Crystal record: CuAsN2 (C2)

CuAsN2 was built from CuPN2 (I-42d) by replacing P by As, then rearranging the As and Cu atoms into a pattern of space group C2.

How was it computed?
We optimised the atoms and lattice with plane-wave r2SCAN in VASP, keeping the symmetry. For comparison we relaxed it with PBEsol (VASP).

Computing times, on virtual CPUs of a shared Intel Xeon server
Method | k-points | One run
r2SCAN (VASP) | 7×7×5 | not given
PBEsol (VASP) | 7×7×5 | not given
SCAN (VASP) | 7×7×5 | not given
HSE06 (VASP) | 4×4×3 | not given
PBEsol+DMFT (w2dynamics) | 8×8×6 | 12 min on 16 CPUs
One run is the wall time to compute the 16-atom cell from scratch, at fixed geometry with those k-points, plus any analysis of its bands, orbitals and charges, which differs between methods. DMFT's k-points and times are for primitive cells, which can have fewer atoms, and one run covers its bands and all the iterations of its loop.

A machine-learned potential finds that this structure, once disturbed, distorts and gains at least 13 meV per atom. Optical values are for the mean permittivity over polarisations, from direct transitions, broadened by 0.1 eV or more, and lack excitons, local fields and phonons. They have a k-mesh of their own (10×10×8), which can leave them a few per cent off. Free electrons have Gaussian fillings of 0.2 eV here, and an assumed damping of 0.1 eV. In tests on known metals, the reflectance of orange or red light was typically 5 points off, but up to 30 in coloured ones such as copper and gold.

Where are the atoms?
The crystal is monoclinic (C2). Its primitive cell in fractional coordinates:
a, b, c = 5.301, 5.301, 6.854 Å; α, β, γ = 88.34°, 88.34°, 105.69°
N 0.9008 0.672 0.043
N 0.381 0.1165 0.5014
N 0.347 0.609 0.2731
N 0.9035 0.1291 0.7847
N 0.3835 0.119 0.9986
N 0.828 0.5992 0.457
N 0.3709 0.5965 0.7153
N 0.891 0.153 0.2269
As 0.9948 0.5052 0.25
As 0.9964 0.5036 0.75
As 0.0368 0.031 0.0112
As 0.469 0.4632 0.4888
Cu 0.5091 0.9909 0.75
Cu 0.5023 0.5087 0.9824
Cu 0.9913 0.9977 0.5176
Cu 0.4945 0.0055 0.25

What is known of its stability?
At 0 K, the machine-learned potential PET-MAD-S 1.6 finds it unstable, with imaginary vibration at the zone centre (down to 130i cm⁻¹). In r2SCAN another ordering, of space group Fdd2, lies 139 meV/atom lower.

What does the calculation predict?
Formation energy (eV/atom): r2SCAN gives 0.490, PBEsol gives 0.471
Volume per atom (Å³): r2SCAN gives 11.58, PBEsol gives 11.49
Reflectance at 589 nm (%): r2SCAN gives 24.8, PBEsol gives 29.5
Refractive index at 589 nm: r2SCAN gives 2.75, PBEsol gives 2.97

It has no band gap in r2SCAN, and the states at the Fermi level are mainly Cu d and N p. Dynamical mean-field theory (PBEsol+DMFT in w2dynamics; U = 9.4 eV and J = 0.98 eV on Cu d; a static U of 2 eV on As p and 6 eV on N p) describes the paramagnet at 600 K. Such results depend on U and J, and some true Mott insulators stay metals. The paramagnet is a Fermi liquid. It has a mass enhancement of 1.0 and no large unscreened d moment.